Relaxed structures: FeSi

The amount of Ir in FeSi was varied, by putting it in place of one Si atom in cells of 32, 16 and 8 atoms. In each cell the atoms and the lattice relaxed.

FeSi (P213), relaxed in revPBE0:
{"group": "P2_13", "cell": {"a": 4.394}, "sites": [["Fe", "4a", 0.1359, 0.8641, 0.3641], ["Si", "4a", 0.1587, 0.6587, 0.8413]]}

Ir substituting for Si in FeSi (P213), 6.25% Ir, spin-polarized, relaxed in r2SCAN:
{"group": "R3", "cell": {"a": 12.642, "c": 7.804}, "sites": [["Fe", "3a", 0, 0, 0.4193], ["Fe", "9b", 0.0425, 0.7033, 0.205], ["Fe", "9b", 0.0527, 0.2118, 0.2042], ["Fe", "9b", 0.1364, 0.0132, 0.8599], ["Fe", "9b", 0.1644, 0.4578, 0.2026], ["Fe", "9b", 0.1663, 0.3356, 0.7213], ["Ir", "3a", 0, 0, 0.1031], ["Si", "9b", 0.0036, 0.5035, 0.0982], ["Si", "9b", 0.0201, 0.3842, 0.6331], ["Si", "9b", 0.0223, 0.8782, 0.6423], ["Si", "9b", 0.0315, 0.8184, 0.9696], ["Si", "9b", 0.1924, 0.7203, 0.9563]]}

Ir substituting for Si in FeSi (P213), 6.25% Ir, spin-polarized, relaxed in PBEsol (doubtful):
{"group": "R3", "cell": {"a": 12.476, "c": 7.716}, "sites": [["Fe", "3a", 0, 0, 0.4129], ["Fe", "9b", 0.0001, 0.4996, 0.3866], ["Fe", "9b", 0.045, 0.7037, 0.2031], ["Fe", "9b", 0.0483, 0.2055, 0.2021], ["Fe", "9b", 0.1282, 0.0093, 0.8667], ["Fe", "9b", 0.1566, 0.4515, 0.2039], ["Ir", "3a", 0, 0, 0.1067], ["Si", "9b", 0.0214, 0.3853, 0.6328], ["Si", "9b", 0.0226, 0.8836, 0.635], ["Si", "9b", 0.0298, 0.811, 0.9693], ["Si", "9b", 0.1668, 0.8329, 0.4247], ["Si", "9b", 0.1893, 0.7205, 0.9694]]}

Ir substituting for Si in FeSi (P213), 6.25% Ir, spin-polarized, relaxed in r2SCAN+rVV10:
{"group": "R3", "cell": {"a": 12.612, "c": 7.79}, "sites": [["Fe", "3a", 0, 0, 0.4193], ["Fe", "9b", 0.0429, 0.7035, 0.2048], ["Fe", "9b", 0.0528, 0.2119, 0.2043], ["Fe", "9b", 0.1362, 0.0132, 0.8601], ["Fe", "9b", 0.1639, 0.4576, 0.2023], ["Fe", "9b", 0.1663, 0.3354, 0.7217], ["Ir", "3a", 0, 0, 0.1032], ["Si", "9b", 0.0032, 0.5035, 0.0985], ["Si", "9b", 0.0203, 0.3843, 0.6325], ["Si", "9b", 0.022, 0.8783, 0.6423], ["Si", "9b", 0.0315, 0.8183, 0.9694], ["Si", "9b", 0.1922, 0.7203, 0.9566]]}

Ir substituting for Si in FeSi (P213), 12.5% Ir, spin-polarized, relaxed in r2SCAN:
{"group": "R3", "cell": {"a": 6.352, "c": 15.894}, "sites": [["Fe", "3a", 0, 0, 0.0571], ["Fe", "3a", 0, 0, 0.5415], ["Fe", "9b", 0.0091, 0.2695, 0.8218], ["Fe", "9b", 0.0145, 0.2481, 0.3121], ["Ir", "3a", 0, 0, 0.7015], ["Si", "3a", 0, 0, 0.1995], ["Si", "9b", 0.0817, 0.6982, 0.0931], ["Si", "9b", 0.1029, 0.7161, 0.6065]]}

Ir substituting for Si in FeSi (P213), 12.5% Ir, spin-polarized, relaxed in PBEsol (doubtful):
{"group": "R3", "cell": {"a": 6.251, "c": 15.772}, "sites": [["Fe", "3a", 0, 0, 0.0593], ["Fe", "3a", 0, 0, 0.5419], ["Fe", "9b", 0.014, 0.2525, 0.3145], ["Fe", "9b", 0.0178, 0.2633, 0.8193], ["Ir", "3a", 0, 0, 0.6989], ["Si", "3a", 0, 0, 0.2047], ["Si", "9b", 0.0941, 0.7005, 0.0951], ["Si", "9b", 0.1042, 0.7156, 0.6028]]}

Ir substituting for Si in FeSi (P213), 12.5% Ir, spin-polarized, relaxed in r2SCAN+rVV10:
{"group": "R3", "cell": {"a": 6.336, "c": 15.857}, "sites": [["Fe", "3a", 0, 0, 0.0568], ["Fe", "3a", 0, 0, 0.5415], ["Fe", "9b", 0.0095, 0.2694, 0.8217], ["Fe", "9b", 0.0152, 0.2482, 0.3124], ["Ir", "3a", 0, 0, 0.7013], ["Si", "3a", 0, 0, 0.1994], ["Si", "9b", 0.082, 0.6984, 0.0934], ["Si", "9b", 0.1033, 0.7157, 0.6062]]}

Ir substituting for Si in FeSi (P213), 25% Ir, spin-polarized, relaxed in r2SCAN:
{"group": "R3", "cell": {"a": 6.391, "c": 8.221}, "sites": [["Fe", "3a", 0, 0, 0.9187], ["Fe", "9b", 0.0065, 0.7486, 0.3585], ["Ir", "3a", 0, 0, 0.6034], ["Si", "9b", 0.078, 0.3705, 0.8008]]}

Ir substituting for Si in FeSi (P213), 25% Ir, spin-polarized, relaxed in PBEsol (doubtful):
{"group": "R3", "cell": {"a": 6.262, "c": 8.069}, "sites": [["Fe", "3a", 0, 0, 0.9155], ["Fe", "9b", 0.0165, 0.7642, 0.361], ["Ir", "3a", 0, 0, 0.6053], ["Si", "9b", 0.0945, 0.3823, 0.7987]]}

Ir substituting for Si in FeSi (P213), 25% Ir, spin-polarized, relaxed in r2SCAN+rVV10:
{"group": "R3", "cell": {"a": 6.373, "c": 8.194}, "sites": [["Fe", "3a", 0, 0, 0.9187], ["Fe", "9b", 0.0069, 0.7491, 0.3584], ["Ir", "3a", 0, 0, 0.6034], ["Si", "9b", 0.0784, 0.371, 0.8009]]}
